Relaxed structures: HfZr2S3Se3

In HfZr2S3Se3, a fraction x of the Zr atoms was replaced by Ti. Every composition used one cell of 9 atoms with 2 of these sites, and the atoms and the lattice relaxed.

HfZr2S3Se3 (Cm), relaxed in HSE06+D3 (VASP):
{"group": "Cm", "cell": {"a": 19.242, "b": 3.704, "c": 6.18, "beta": 90.01}, "sites": [["Hf", "2a", 0.3332, 0, 0.0103], ["S", "2a", 0.0557, 0.5, 0.2382], ["S", "2a", 0.2237, 0, 0.236], ["S", "2a", 0.3873, 0.5, 0.2343], ["Se", "2a", 0.111, 0, 0.7516], ["Se", "2a", 0.2784, 0.5, 0.7514], ["Se", "2a", 0.4439, 0, 0.752], ["Zr", "2a", 0.167, 0.5, 0.0126], ["Zr", "2a", 0.4996, 0.5, 0.0137]]}

HfZr2S3Se3 (Cm), relaxed in BEEF-vdW (VASP):
{"group": "Cm", "cell": {"a": 19.435, "b": 3.741, "c": 6.482, "beta": 90.02}, "sites": [["Hf", "2a", 0.3332, 0, 0.989], ["S", "2a", 0.0557, 0.5, 0.771], ["S", "2a", 0.2237, 0, 0.7731], ["S", "2a", 0.3872, 0.5, 0.7749], ["Se", "2a", 0.1111, 0, 0.2399], ["Se", "2a", 0.2784, 0.5, 0.2402], ["Se", "2a", 0.444, 0, 0.2397], ["Zr", "2a", 0.167, 0.5, 0.9864], ["Zr", "2a", 0.4997, 0.5, 0.9857]]}

HfZrTiS3Se3 (Cm), relaxed in rev-vdW-DF2 (VASP):
{"group": "Cm", "cell": {"a": 18.789, "b": 3.622, "c": 5.944, "beta": 90.11}, "sites": [["Hf", "2a", 0.3355, 0, 0.9866], ["S", "2a", 0.0494, 0.5, 0.7609], ["S", "2a", 0.2237, 0, 0.7452], ["S", "2a", 0.3931, 0.5, 0.7543], ["Se", "2a", 0.1069, 0, 0.2613], ["Se", "2a", 0.2786, 0.5, 0.2635], ["Se", "2a", 0.4482, 0, 0.2569], ["Ti", "2a", 0.4999, 0.5, 0.9893], ["Zr", "2a", 0.1646, 0.5, 0.9819]]}

HfZrTiS3Se3 (Cm), relaxed in BEEF-vdW (VASP):
{"group": "Cm", "cell": {"a": 19.018, "b": 3.667, "c": 6.451, "beta": 90.15}, "sites": [["Hf", "2a", 0.1645, 0.5, 0.011], ["S", "2a", 0.1074, 0, 0.2229], ["S", "2a", 0.276, 0.5, 0.2342], ["S", "2a", 0.4506, 0, 0.2189], ["Se", "2a", 0.0517, 0.5, 0.7634], ["Se", "2a", 0.2219, 0, 0.7572], ["Se", "2a", 0.3927, 0.5, 0.7622], ["Ti", "2a", 0, 0, 0.0103], ["Zr", "2a", 0.3352, 0, 0.02]]}

HfTi2S3Se3 (Cm), relaxed in rev-vdW-DF2 (VASP):
{"group": "Cm", "cell": {"a": 18.323, "b": 3.532, "c": 5.915, "beta": 90.09}, "sites": [["Hf", "2a", 0.1667, 0.5, 0.0169], ["S", "2a", 0.1065, 0, 0.2528], ["S", "2a", 0.2825, 0.5, 0.2449], ["S", "2a", 0.4446, 0, 0.2398], ["Se", "2a", 0.0516, 0.5, 0.74], ["Se", "2a", 0.226, 0, 0.7354], ["Se", "2a", 0.3889, 0.5, 0.7431], ["Ti", "2a", 0.3357, 0, 0.0155], ["Ti", "2a", 0.4975, 0.5, 0.0117]]}

HfTi2S3Se3 (Cm), relaxed in r2SCAN+D3(BJ) (VASP):
{"group": "Cm", "cell": {"a": 18.413, "b": 3.552, "c": 5.926, "beta": 90.07}, "sites": [["Hf", "2a", 0.1667, 0.5, 0.0165], ["S", "2a", 0.1068, 0, 0.2478], ["S", "2a", 0.2824, 0.5, 0.2408], ["S", "2a", 0.4446, 0, 0.2348], ["Se", "2a", 0.0518, 0.5, 0.7453], ["Se", "2a", 0.2258, 0, 0.7417], ["Se", "2a", 0.3889, 0.5, 0.7487], ["Ti", "2a", 0.3353, 0, 0.0143], ["Ti", "2a", 0.4977, 0.5, 0.01]]}

HfTi2S3Se3 (Cm), relaxed in BEEF-vdW (VASP):
{"group": "Cm", "cell": {"a": 18.567, "b": 3.584, "c": 6.423, "beta": 90.09}, "sites": [["Hf", "2a", 0.1665, 0.5, 0.0167], ["S", "2a", 0.1069, 0, 0.2305], ["S", "2a", 0.2822, 0.5, 0.2249], ["S", "2a", 0.4449, 0, 0.2171], ["Se", "2a", 0.052, 0.5, 0.7603], ["Se", "2a", 0.2261, 0, 0.7584], ["Se", "2a", 0.3887, 0.5, 0.7657], ["Ti", "2a", 0.3353, 0, 0.0169], ["Ti", "2a", 0.4974, 0.5, 0.0095]]}
